Relaxed structures: Ca3Cu7Zn2

One point defect at a time was put into Ca3Cu7Zn2: Cu vacancy (6-fold site); Cu vacancy (7-fold site). The perfect cell has 36 atoms. Its lattice was held, and the atoms relaxed.

Ca3Cu7Zn2 (C2/m), relaxed in r2SCAN:
{"group": "C2/m", "cell": {"a": 8.998, "b": 5.195, "c": 8.871, "beta": 109.76}, "sites": [["Ca", "2a", 0, 0, 0], ["Ca", "4i", 0.1416, 0, 0.4247], ["Cu", "2d", 0, 0.5, 0.5], ["Cu", "4i", 0.0793, 0.5, 0.245], ["Cu", "8j", 0.167, 0.2534, 0.7548], ["Zn", "4i", 0.1687, 0.5, 0.0057]]}

Ca3Cu7Zn2 (C2/m), relaxed in PBEsol:
{"group": "C2/m", "cell": {"a": 8.919, "b": 5.15, "c": 8.824, "beta": 109.69}, "sites": [["Ca", "2a", 0, 0, 0], ["Ca", "4i", 0.1415, 0, 0.4244], ["Cu", "2d", 0, 0.5, 0.5], ["Cu", "4i", 0.0801, 0.5, 0.2457], ["Cu", "8j", 0.1671, 0.2526, 0.7541], ["Zn", "4i", 0.1684, 0.5, 0.0047]]}

A neutral Cu vacancy (6-fold site) in Ca3Cu7Zn2 (C2/m), 36-atom cell, relaxed in r2SCAN:
{"group": "C2/m", "cell": {"a": 8.998, "b": 15.585, "c": 8.871, "beta": 109.76}, "sites": [["Ca", "2a", 0, 0, 0], ["Ca", "4g", 0, 0.3346, 0], ["Ca", "4i", 0.1438, 0, 0.4243], ["Ca", "8j", 0.1399, 0.3345, 0.4233], ["Cu", "4h", 0, 0.1669, 0.5], ["Cu", "4i", 0.0738, 0.5, 0.2352], ["Cu", "8j", 0.0821, 0.1665, 0.2474], ["Cu", "8j", 0.1665, 0.2503, 0.7527], ["Cu", "8j", 0.1666, 0.0847, 0.7528], ["Cu", "8j", 0.1716, 0.4176, 0.7645], ["Zn", "4i", 0.1743, 0.5, 0.0087], ["Zn", "8j", 0.1649, 0.1689, 0.0011]]}

A neutral Cu vacancy (6-fold site) in Ca3Cu7Zn2 (C2/m), 36-atom cell, relaxed in PBEsol:
{"group": "C2/m", "cell": {"a": 8.919, "b": 15.449, "c": 8.824, "beta": 109.69}, "sites": [["Ca", "2a", 0, 0, 0], ["Ca", "4g", 0, 0.3345, 0], ["Ca", "4i", 0.1434, 0, 0.424], ["Ca", "8j", 0.14, 0.3344, 0.4232], ["Cu", "4h", 0, 0.1668, 0.5], ["Cu", "4i", 0.0752, 0.5, 0.237], ["Cu", "8j", 0.0825, 0.1665, 0.2479], ["Cu", "8j", 0.1665, 0.2503, 0.7521], ["Cu", "8j", 0.1667, 0.0844, 0.7524], ["Cu", "8j", 0.171, 0.4175, 0.7625], ["Zn", "4i", 0.1734, 0.5, 0.0074], ["Zn", "8j", 0.1651, 0.1687, 0.0009]]}

A neutral Cu vacancy (7-fold site) in Ca3Cu7Zn2 (C2/m), 36-atom cell, relaxed in r2SCAN:
35
Lattice="-2.5975 1.4997 8.3489 7.7925 -4.499 0 7.7925 4.499 0" pbc="T T T"
Ca 10.379 0.006 0.045
Zn 2.614 1.491 0.045
Zn 13.003 1.489 0.045
Zn 5.192 3.001 0.047
Zn 7.778 1.508 0.133
Cu 9.051 -2.323 2.046
Cu 3.94 -2.178 2.046
Cu 6.521 -2.234 2.038
Cu 7.914 -0.08 2.041
Cu 2.598 -0.031 2.038
Cu 9.222 2.184 2.041
Cu 12.882 0.008 2.075
Cu 3.837 2.337 2.075
Ca 5.261 0.143 3.436
Ca 7.702 4.37 3.436
Ca 10.382 0.005 3.612
Cu 2.604 -1.491 4.161
Cu 7.788 -1.509 4.161
Cu 5.084 3.063 4.25
Ca 5.208 -2.934 4.759
Ca 2.547 1.455 4.759
Ca 7.836 1.474 4.88
Cu 6.521 -0.751 6.297
Cu 9.086 -0.775 6.327
Cu 3.883 -0.749 6.277
Cu -0.007 1.51 6.277
Cu 5.186 1.526 6.284
Cu 10.409 1.517 6.327
Cu 6.467 3.744 6.284
Cu 9.106 3.726 6.297
Cu 3.896 3.749 6.405
Ca 5.212 -2.995 8.265
Zn 0.003 0.002 8.289
Zn 5.195 -0.003 8.289
Ca 2.603 1.483 8.265

A neutral Cu vacancy (7-fold site) in Ca3Cu7Zn2 (C2/m), 36-atom cell, relaxed in PBEsol:
35
Lattice="-2.5748 1.4865 8.308 7.7243 -4.4596 0 7.7243 4.4596 0" pbc="T T T"
Ca 10.289 0.006 0.047
Zn 2.588 1.48 0.039
Zn 12.886 1.478 0.039
Zn 7.705 1.498 0.123
Zn 5.152 2.972 0.05
Cu 8.975 -2.299 2.043
Cu 3.904 -2.163 2.043
Cu 6.459 -2.219 2.035
Cu 7.84 -0.067 2.036
Cu 2.576 -0.024 2.035
Cu 9.128 2.163 2.036
Cu 12.779 0.008 2.068
Cu 3.808 2.308 2.068
Ca 5.214 0.131 3.421
Ca 7.643 4.338 3.421
Ca 10.292 0.004 3.588
Cu 2.581 -1.479 4.143
Cu 7.721 -1.496 4.143
Cu 5.047 3.032 4.216
Ca 5.162 -2.916 4.74
Ca 2.531 1.447 4.74
Ca 7.763 1.464 4.855
Cu 3.853 -0.741 6.242
Cu -0.007 1.493 6.242
Cu 9.01 -0.764 6.288
Cu 6.458 -0.743 6.26
Cu 5.141 1.508 6.252
Cu 10.316 1.499 6.288
Cu 6.414 3.712 6.252
Cu 9.022 3.698 6.26
Cu 3.862 3.717 6.361
Ca 5.165 -2.966 8.226
Ca 2.576 1.47 8.226
Zn 0.003 0.002 8.257
Zn 5.149 -0.003 8.257
